Relaxed structures: SrO4Cl2

One point defect at a time was put into a sheet of SrO4Cl2: O vacancy; Sr vacancy. The perfect cell has 28 atoms. Its lattice was held, and the atoms relaxed.

A sheet of SrO4Cl2, relaxed in r2SCAN (VASP):
28
Lattice="-5.9575 5.9575 0 -5.9575 -5.9575 0 0 0 17.4213" pbc="T T F"
Cl -2.979 -2.979 6.514
Cl -5.957 0 6.514
Cl 0 0 6.514
Cl -2.979 2.979 6.514
O -5.041 -5.041 7.401
O -3.895 -2.062 7.401
O -6.874 -0.916 7.401
O -0.916 -0.916 7.401
O -5.041 0.916 7.401
O -8.02 2.062 7.401
O -2.062 2.062 7.401
O -3.895 3.895 7.401
Sr -5.957 -2.979 8.711
Sr -8.936 0 8.711
Sr -2.979 0 8.711
Sr -5.957 2.979 8.711
O -3.895 -3.895 10.02
O -8.02 -2.062 10.02
O -2.062 -2.062 10.02
O -5.041 -0.916 10.02
O -6.874 0.916 10.02
O -0.916 0.916 10.02
O -3.895 2.062 10.02
O -5.041 5.041 10.02
Cl -2.979 -2.979 10.908
Cl -5.957 0 10.908
Cl 0 0 10.908
Cl -2.979 2.979 10.908

A sheet of SrO4Cl2, relaxed in PBEsol (Quantum ESPRESSO):
28
Lattice="-5.9447 5.9447 0 -5.9447 -5.9447 0 0 0 17.4213" pbc="T T F"
Cl -2.972 -2.972 6.536
Cl -5.945 0 6.536
Cl 0 0 6.536
Cl -2.972 2.972 6.536
O -5.021 -5.021 7.42
O -3.896 -2.048 7.42
O -6.869 -0.924 7.42
O -0.924 -0.924 7.42
O -5.021 0.924 7.42
O -7.993 2.048 7.42
O -2.048 2.048 7.42
O -3.896 3.896 7.42
Sr -5.945 -2.972 8.711
Sr -8.917 0 8.711
Sr -2.972 0 8.711
Sr -5.945 2.972 8.711
O -3.896 -3.896 10.002
O -7.993 -2.048 10.002
O -2.048 -2.048 10.002
O -5.021 -0.924 10.002
O -6.869 0.924 10.002
O -0.924 0.924 10.002
O -3.896 2.048 10.002
O -5.021 5.021 10.002
Cl -2.972 -2.972 10.886
Cl -5.945 0 10.886
Cl 0 0 10.886
Cl -2.972 2.972 10.886

A sheet of SrO4Cl2, relaxed in MS0 (VASP):
28
Lattice="-5.9889 5.9889 0 -5.9889 -5.9889 0 0 0 17.4213" pbc="T T F"
Cl -2.994 -2.994 6.501
Cl -5.989 0 6.501
Cl 0 0 6.501
Cl -2.994 2.994 6.501
O -5.066 -5.066 7.393
O -3.918 -2.071 7.393
O -6.912 -0.923 7.393
O -0.923 -0.923 7.393
O -5.066 0.923 7.393
O -8.06 2.071 7.393
O -2.071 2.071 7.393
O -3.918 3.918 7.393
Sr -5.989 -2.994 8.711
Sr -8.983 0 8.711
Sr -2.994 0 8.711
Sr -5.989 2.994 8.711
O -3.918 -3.918 10.028
O -8.06 -2.071 10.028
O -2.071 -2.071 10.028
O -5.066 -0.923 10.028
O -6.912 0.923 10.028
O -0.923 0.923 10.028
O -3.918 2.071 10.028
O -5.066 5.066 10.028
Cl -2.994 -2.994 10.92
Cl -5.989 0 10.92
Cl 0 0 10.92
Cl -2.994 2.994 10.92

A sheet of SrO4Cl2, relaxed in WC (SIESTA):
28
Lattice="-5.973 5.973 0 -5.973 -5.973 0 0 0 17.4213" pbc="T T F"
Cl -2.986 -2.986 6.558
Cl -5.973 0 6.558
Cl 0 0 6.558
Cl -2.986 2.986 6.558
O -5.024 -5.024 7.437
O -3.935 -2.038 7.437
O -6.922 -0.949 7.437
O -0.949 -0.949 7.437
O -5.024 0.949 7.437
O -8.011 2.038 7.437
O -2.038 2.038 7.437
O -3.935 3.935 7.437
Sr -5.973 -2.986 8.711
Sr -8.959 0 8.711
Sr -2.986 0 8.711
Sr -5.973 2.986 8.711
O -3.935 -3.935 9.985
O -8.011 -2.038 9.985
O -2.038 -2.038 9.985
O -5.024 -0.949 9.985
O -6.922 0.949 9.985
O -0.949 0.949 9.985
O -3.935 2.038 9.985
O -5.024 5.024 9.985
Cl -2.986 -2.986 10.864
Cl -5.973 0 10.864
Cl 0 0 10.864
Cl -2.986 2.986 10.864

A neutral O vacancy in a sheet of SrO4Cl2, 28-atom cell, relaxed in r2SCAN (VASP):
27
Lattice="-5.9575 5.9575 0 -5.9575 -5.9575 0 0 0 17.4213" pbc="T T F"
Cl -5.979 0.022 6.511
Cl -3.027 3.027 6.523
Cl -3.012 -2.945 6.582
Cl -5.928 5.928 6.552
O -2.069 2.069 7.332
O -6.877 -0.917 7.394
O -10.986 0.905 7.439
O -5.04 0.919 7.394
O -6.863 5.028 7.439
O -3.935 -2.022 7.467
O -8.053 2.096 7.463
O -3.899 3.899 7.486
Sr -6.018 -2.998 8.67
Sr -2.959 0.061 8.67
Sr -8.893 0.012 8.808
Sr -5.97 2.936 8.808
O -6.766 0.809 9.949
O -3.961 -3.836 10.021
O -8.012 -2.083 10.043
O -2.122 -1.996 10.021
O -0.927 0.927 10.008
O -3.875 2.055 10.043
O -5.051 5.051 10.065
Cl -5.642 -0.316 10.433
Cl -3.13 -2.828 10.893
Cl -0.022 0.022 10.923
Cl -2.975 2.975 10.936

A neutral O vacancy in a sheet of SrO4Cl2, 28-atom cell, relaxed in PBEsol (Quantum ESPRESSO):
27
Lattice="-5.9447 5.9447 0 -5.9447 -5.9447 0 0 0 17.4213" pbc="T T F"
Cl -5.966 0.022 6.532
Cl -3.02 3.02 6.545
Cl -3.003 -2.942 6.607
Cl -5.909 5.909 6.575
O -2.051 2.051 7.341
O -6.872 -0.925 7.411
O -5.019 0.927 7.411
O -3.936 -2.009 7.487
O -10.947 0.907 7.459
O -8.026 2.081 7.489
O -3.895 3.895 7.514
O -6.852 5.002 7.459
Sr -6.005 -2.996 8.66
Sr -2.948 0.06 8.66
Sr -8.866 0.012 8.818
Sr -5.956 2.921 8.818
O -6.756 0.811 9.93
O -3.967 -3.832 10.002
O -7.975 -2.075 10.027
O -2.113 -1.977 10.002
O -0.932 0.932 9.982
O -3.869 2.03 10.027
O -5.027 5.027 10.055
Cl -5.627 -0.318 10.395
Cl -3.186 -2.758 10.853
Cl -0.022 0.022 10.901
Cl -2.961 2.961 10.915

A neutral O vacancy in a sheet of SrO4Cl2, 28-atom cell, relaxed in MS0 (VASP):
27
Lattice="-5.9889 5.9889 0 -5.9889 -5.9889 0 0 0 17.4213" pbc="T T F"
Cl -6.007 0.018 6.499
Cl -3.038 3.038 6.508
Cl -5.962 5.962 6.538
Cl -3.028 -2.96 6.571
O -2.077 2.077 7.328
O -6.911 -0.927 7.388
O -11.046 0.915 7.431
O -5.062 0.922 7.388
O -6.904 5.057 7.431
O -3.957 -2.032 7.464
O -8.094 2.105 7.456
O -3.92 3.92 7.472
Sr -6.049 -3.016 8.67
Sr -2.973 0.061 8.67
Sr -8.942 0.012 8.807
Sr -6.001 2.953 8.807
O -3.986 -3.854 10.031
O -8.053 -2.092 10.045
O -2.134 -2.003 10.031
O -6.82 0.831 9.955
O -0.932 0.932 10.014
O -3.897 2.064 10.045
O -5.075 5.075 10.071
Cl -5.687 -0.302 10.457
Cl -3.124 -2.865 10.915
Cl -0.021 0.021 10.935
Cl -2.989 2.989 10.944

A neutral O vacancy in a sheet of SrO4Cl2, 28-atom cell, relaxed in WC (SIESTA):
27
Lattice="-5.973 5.973 0 -5.973 -5.973 0 0 0 17.4213" pbc="T T F"
Cl -6.001 0.028 6.548
Cl -3.016 -2.957 6.632
Cl -3.036 3.036 6.564
Cl -5.933 5.933 6.601
O -2.036 2.036 7.34
O -6.933 -0.946 7.418
O -5.027 0.96 7.418
O -3.977 -1.996 7.501
O -10.975 0.928 7.479
O -8.044 2.071 7.512
O -3.929 3.929 7.542
O -6.901 5.002 7.479
Sr -6.035 -3.008 8.652
Sr -2.965 0.062 8.652
Sr -8.907 0.01 8.82
Sr -5.983 2.934 8.82
O -6.804 0.831 9.92
O -4.007 -3.87 9.984
O -7.988 -2.069 10.012
O -2.103 -1.966 9.984
O -0.958 0.958 9.96
O -3.904 2.015 10.012
O -5.031 5.031 10.037
Cl -5.657 -0.316 10.382
Cl -3.191 -2.782 10.834
Cl -0.024 0.024 10.875
Cl -2.973 2.973 10.895

A neutral Sr vacancy in a sheet of SrO4Cl2, 28-atom cell, spin-polarized, relaxed in r2SCAN (VASP):
27
Lattice="-5.9575 5.9575 0 -5.9575 -5.9575 0 0 0 17.4213" pbc="T T F"
Cl -2.961 -2.884 6.405
Cl -5.863 -0.018 6.405
Cl -0.095 0.018 6.405
Cl -2.996 2.884 6.405
O -5.276 -4.811 7.078
O -6.639 -1.147 7.078
O -7.79 2.298 7.078
O -4.125 3.66 7.078
O -3.836 -2.079 7.413
O -0.9 -0.858 7.413
O -5.058 0.858 7.413
O -2.121 2.079 7.413
Sr -5.957 -2.979 8.711
Sr -2.979 0 8.711
Sr -5.957 2.979 8.711
O -2.121 -2.079 10.008
O -5.058 -0.858 10.008
O -0.9 0.858 10.008
O -3.836 2.079 10.008
O -4.125 -3.66 10.343
O -7.79 -2.298 10.343
O -6.639 1.147 10.343
O -5.276 4.811 10.343
Cl -2.996 -2.884 11.016
Cl -5.863 0.018 11.016
Cl -0.095 -0.018 11.016
Cl -2.961 2.884 11.016

A neutral Sr vacancy in a sheet of SrO4Cl2, 28-atom cell, spin-polarized, relaxed in PBEsol (Quantum ESPRESSO):
27
Lattice="-5.9447 5.9447 0 -5.9447 -5.9447 0 0 0 17.4213" pbc="T T F"
Cl -2.956 -2.876 6.43
Cl -5.848 -0.016 6.43
Cl -0.097 0.016 6.43
Cl -2.988 2.876 6.43
O -5.254 -4.795 7.101
O -6.635 -1.15 7.101
O -7.767 2.282 7.101
O -4.122 3.663 7.101
O -3.842 -2.063 7.436
O -0.909 -0.87 7.436
O -5.036 0.87 7.436
O -2.103 2.063 7.436
Sr -5.945 -2.972 8.711
Sr -2.972 0 8.711
Sr -5.945 2.972 8.711
O -2.103 -2.063 9.985
O -5.036 -0.87 9.985
O -0.909 0.87 9.985
O -3.842 2.063 9.985
O -4.122 -3.663 10.321
O -7.767 -2.282 10.321
O -6.635 1.15 10.321
O -5.254 4.795 10.321
Cl -2.988 -2.876 10.992
Cl -5.848 0.016 10.992
Cl -0.097 -0.016 10.992
Cl -2.956 2.876 10.992

A neutral Sr vacancy in a sheet of SrO4Cl2, 28-atom cell, spin-polarized, relaxed in MS0 (VASP):
27
Lattice="-5.9889 5.9889 0 -5.9889 -5.9889 0 0 0 17.4213" pbc="T T F"
Cl -2.98 -2.904 6.397
Cl -5.899 -0.014 6.397
Cl -0.09 0.014 6.397
Cl -3.009 2.904 6.397
O -5.306 -4.833 7.074
O -6.672 -1.156 7.074
O -7.827 2.312 7.074
O -4.151 3.677 7.074
O -3.856 -2.088 7.408
O -0.907 -0.861 7.408
O -5.082 0.861 7.408
O -2.133 2.088 7.408
Sr -5.989 -2.994 8.711
Sr -2.994 0 8.711
Sr -5.989 2.994 8.711
O -2.133 -2.088 10.013
O -5.082 -0.861 10.013
O -0.907 0.861 10.013
O -3.856 2.088 10.013
O -4.151 -3.677 10.347
O -7.827 -2.312 10.347
O -6.672 1.156 10.347
O -5.306 4.833 10.347
Cl -3.009 -2.904 11.024
Cl -5.899 0.014 11.024
Cl -0.09 -0.014 11.024
Cl -2.98 2.904 11.024

A neutral Sr vacancy in a sheet of SrO4Cl2, 28-atom cell, spin-polarized, relaxed in WC (SIESTA):
27
Lattice="-5.973 5.973 0 -5.973 -5.973 0 0 0 17.4213" pbc="T T F"
Cl -2.989 -2.921 6.487
Cl -5.908 0.003 6.487
Cl -0.065 -0.003 6.487
Cl -2.984 2.921 6.487
O -5.197 -4.89 7.226
O -6.749 -1.083 7.226
O -7.876 2.211 7.226
O -4.07 3.762 7.226
O -3.918 -2.031 7.435
O -0.956 -0.931 7.435
O -5.017 0.931 7.435
O -2.055 2.031 7.435
Sr -5.973 -2.986 8.711
Sr -2.986 0 8.711
Sr -5.973 2.986 8.711
O -2.055 -2.031 9.987
O -5.017 -0.931 9.987
O -0.956 0.931 9.987
O -3.918 2.031 9.987
O -4.07 -3.762 10.196
O -7.876 -2.211 10.196
O -6.749 1.083 10.196
O -5.197 4.89 10.196
Cl -2.984 -2.921 10.934
Cl -5.908 -0.003 10.934
Cl -0.065 0.003 10.934
Cl -2.989 2.921 10.934
